Relaxed structures: W4Se7Te

In W4Se7Te, one Se atom in 21 (site 7 of 7) was replaced by P, Sb or I. All runs used one cell of 36 atoms, in which the atoms and the lattice relaxed.

P substituting for Se (site 7 of 7) in W4Se7Te (P3m1), 1 in 21, spin-polarized, relaxed in r2SCAN+rVV10 (VASP):
{"group": "P31m", "cell": {"a": 5.777, "c": 26.415}, "sites": [["P", "1a", 0, 0, 0.5675], ["Se", "1a", 0, 0, 0.058], ["Se", "1a", 0, 0, 0.1835], ["Se", "1a", 0, 0, 0.6887], ["Se", "2b", "1/3", "2/3", 0.058], ["Se", "2b", "1/3", "2/3", 0.1835], ["Se", "2b", "1/3", "2/3", 0.5624], ["Se", "2b", "1/3", "2/3", 0.6867], ["Se", "3c", 0, 0.332, 0.4469], ["Se", "3c", 0, 0.3333, 0.9352], ["Se", "3c", 0, 0.3335, 0.8097], ["Te", "3c", 0, 0.3337, 0.3129], ["W", "1a", 0, 0, 0.3846], ["W", "1a", 0, 0, 0.8725], ["W", "2b", "1/3", "2/3", 0.3849], ["W", "2b", "1/3", "2/3", 0.8725], ["W", "3c", 0, 0.3269, 0.6242], ["W", "3c", 0, 0.3333, 0.1208]]}

P substituting for Se (site 7 of 7) in W4Se7Te (P3m1), 1 in 21, spin-polarized, relaxed in rev-vdW-DF2 (VASP):
{"group": "P31m", "cell": {"a": 5.772, "c": 26.195}, "sites": [["P", "1a", 0, 0, 0.5662], ["Se", "1a", 0, 0, 0.057], ["Se", "1a", 0, 0, 0.185], ["Se", "1a", 0, 0, 0.6898], ["Se", "2b", "1/3", "2/3", 0.057], ["Se", "2b", "1/3", "2/3", 0.185], ["Se", "2b", "1/3", "2/3", 0.5613], ["Se", "2b", "1/3", "2/3", 0.6881], ["Se", "3c", 0, 0.3317, 0.448], ["Se", "3c", 0, 0.3333, 0.9364], ["Se", "3c", 0, 0.3335, 0.8085], ["Te", "3c", 0, 0.3337, 0.3113], ["W", "1a", 0, 0, 0.3844], ["W", "1a", 0, 0, 0.8724], ["W", "2b", "1/3", "2/3", 0.3847], ["W", "2b", "1/3", "2/3", 0.8725], ["W", "3c", 0, 0.3276, 0.6243], ["W", "3c", 0, 0.3333, 0.121]]}

Sb substituting for Se (site 7 of 7) in W4Se7Te (P3m1), 1 in 21, relaxed in r2SCAN+rVV10 (VASP):
{"group": "P31m", "cell": {"a": 5.795, "c": 26.563}, "sites": [["Sb", "1a", 0, 0, 0.4431], ["Se", "1a", 0, 0, 0.3104], ["Se", "1a", 0, 0, 0.8178], ["Se", "1a", 0, 0, 0.9423], ["Se", "2b", "1/3", "2/3", 0.3083], ["Se", "2b", "1/3", "2/3", 0.4331], ["Se", "2b", "1/3", "2/3", 0.8178], ["Se", "2b", "1/3", "2/3", 0.9423], ["Se", "3c", 0, 0.6666, 0.0642], ["Se", "3c", 0, 0.6668, 0.1887], ["Se", "3c", 0, 0.6669, 0.5565], ["Te", "3c", 0, 0.6668, 0.6895], ["W", "1a", 0, 0, 0.1264], ["W", "1a", 0, 0, 0.6181], ["W", "2b", "1/3", "2/3", 0.1265], ["W", "2b", "1/3", "2/3", 0.6182], ["W", "3c", 0, 0.6631, 0.3709], ["W", "3c", 0, 0.6667, 0.88]]}

Sb substituting for Se (site 7 of 7) in W4Se7Te (P3m1), 1 in 21, relaxed in rev-vdW-DF2 (VASP):
{"group": "P31m", "cell": {"a": 5.786, "c": 26.418}, "sites": [["Sb", "1a", 0, 0, 0.5553], ["Se", "1a", 0, 0, 0.0569], ["Se", "1a", 0, 0, 0.1836], ["Se", "1a", 0, 0, 0.6907], ["Se", "2b", "1/3", "2/3", 0.0569], ["Se", "2b", "1/3", "2/3", 0.1836], ["Se", "2b", "1/3", "2/3", 0.5656], ["Se", "2b", "1/3", "2/3", 0.6929], ["Se", "3c", 0, 0.3331, 0.444], ["Se", "3c", 0, 0.3331, 0.8107], ["Se", "3c", 0, 0.3334, 0.9374], ["Te", "3c", 0, 0.3332, 0.3087], ["W", "1a", 0, 0, 0.3812], ["W", "1a", 0, 0, 0.8741], ["W", "2b", "1/3", "2/3", 0.3812], ["W", "2b", "1/3", "2/3", 0.8741], ["W", "3c", 0, 0.3333, 0.1203], ["W", "3c", 0, 0.337, 0.6289]]}

I substituting for Se (site 7 of 7) in W4Se7Te (P3m1), 1 in 21, relaxed in r2SCAN+rVV10 (VASP):
{"group": "P31m", "cell": {"a": 5.783, "c": 26.788}, "sites": [["I", "1a", 0, 0, 0.5587], ["Se", "1a", 0, 0, 0.058], ["Se", "1a", 0, 0, 0.1816], ["Se", "1a", 0, 0, 0.6881], ["Se", "2b", "1/3", "2/3", 0.058], ["Se", "2b", "1/3", "2/3", 0.1817], ["Se", "2b", "1/3", "2/3", 0.5663], ["Se", "2b", "1/3", "2/3", 0.6942], ["Se", "3c", 0, 0.3329, 0.8133], ["Se", "3c", 0, 0.3336, 0.937], ["Se", "3c", 0, 0.3342, 0.4408], ["Te", "3c", 0, 0.3334, 0.3086], ["W", "1a", 0, 0, 0.3795], ["W", "1a", 0, 0, 0.8752], ["W", "2b", "1/3", "2/3", 0.3794], ["W", "2b", "1/3", "2/3", 0.8751], ["W", "3c", 0, 0.3335, 0.1198], ["W", "3c", 0, 0.3559, 0.6304]]}

I substituting for Se (site 7 of 7) in W4Se7Te (P3m1), 1 in 21, relaxed in rev-vdW-DF2 (VASP):
{"group": "P31m", "cell": {"a": 5.775, "c": 26.606}, "sites": [["I", "1a", 0, 0, 0.558], ["Se", "1a", 0, 0, 0.057], ["Se", "1a", 0, 0, 0.1829], ["Se", "1a", 0, 0, 0.6892], ["Se", "2b", "1/3", "2/3", 0.0569], ["Se", "2b", "1/3", "2/3", 0.183], ["Se", "2b", "1/3", "2/3", 0.5649], ["Se", "2b", "1/3", "2/3", 0.6953], ["Se", "3c", 0, 0.3329, 0.8122], ["Se", "3c", 0, 0.3336, 0.9382], ["Se", "3c", 0, 0.3343, 0.4418], ["Te", "3c", 0, 0.3334, 0.3071], ["W", "1a", 0, 0, 0.3793], ["W", "1a", 0, 0, 0.8754], ["W", "2b", "1/3", "2/3", 0.3792], ["W", "2b", "1/3", "2/3", 0.8752], ["W", "3c", 0, 0.3336, 0.12], ["W", "3c", 0, 0.3555, 0.6303]]}
